Relaxed structures: Ba2ZrSnO6

In Ba2ZrSnO6, every Ba atom was replaced by Ca, Sr or Pb. Each began in the structure of Ba2ZrSnO6, and the atoms and the lattice relaxed within its symmetry.

Ca2ZrSnO6 (I4/m), unstable to distortion according to a learned potential, relaxed in r2SCAN (VASP):
{"group": "I4/m", "cell": {"a": 5.627, "c": 8.162}, "sites": [["Ca", "4d", 0, 0.5, 0.25], ["O", "4e", 0, 0, 0.2517], ["O", "8h", 0.1761, 0.6798, 0.5], ["Sn", "2b", 0, 0, 0.5], ["Zr", "2a", 0, 0, 0]]}

Sr2ZrSnO6 (I4/m), relaxed in r2SCAN (VASP):
{"group": "I4/m", "cell": {"a": 5.742, "c": 8.277}, "sites": [["O", "4e", 0, 0, 0.2514], ["O", "8h", 0.197, 0.7003, 0.5], ["Sn", "2b", 0, 0, 0.5], ["Sr", "4d", 0, 0.5, 0.25], ["Zr", "2a", 0, 0, 0]]}

Pb2ZrSnO6 (I4/m), unstable to distortion according to a learned potential, relaxed in r2SCAN (VASP):
{"group": "I4/m", "cell": {"a": 5.773, "c": 8.308}, "sites": [["O", "4e", 0, 0, 0.2516], ["O", "8h", 0.2, 0.7038, 0.5], ["Pb", "4d", 0, 0.5, 0.25], ["Sn", "2b", 0, 0, 0.5], ["Zr", "2a", 0, 0, 0]]}

Pb2ZrSnO6 (I4/m), unstable to distortion according to a learned potential, relaxed in PBE (GPAW):
{"group": "I4/m", "cell": {"a": 5.81, "c": 8.351}, "sites": [["O", "4e", 0, 0, 0.2508], ["O", "8h", 0.2011, 0.7033, 0.5], ["Pb", "4d", 0, 0.5, 0.25], ["Sn", "2b", 0, 0, 0.5], ["Zr", "2a", 0, 0, 0]]}

Sr2ZrSnO6 (I4/m), held on the lattice of Ba2ZrSnO6, relaxed in r2SCAN (VASP):
{"group": "I4/m", "cell": {"a": 5.895, "c": 8.337}, "sites": [["O", "4e", 0, 0, 0.2514], ["O", "8h", 0.2043, 0.7069, 0.5], ["Sn", "2b", 0, 0, 0.5], ["Sr", "4d", 0, 0.5, 0.25], ["Zr", "2a", 0, 0, 0]]}

Sr2ZrSnO6 (I4/m), held on the lattice of Ba2ZrSnO6, relaxed in PBE (GPAW):
{"group": "I4/m", "cell": {"a": 5.934, "c": 8.392}, "sites": [["O", "4e", 0, 0, 0.2505], ["O", "8h", 0.2044, 0.7052, 0.5], ["Sn", "2b", 0, 0, 0.5], ["Sr", "4d", 0, 0.5, 0.25], ["Zr", "2a", 0, 0, 0]]}
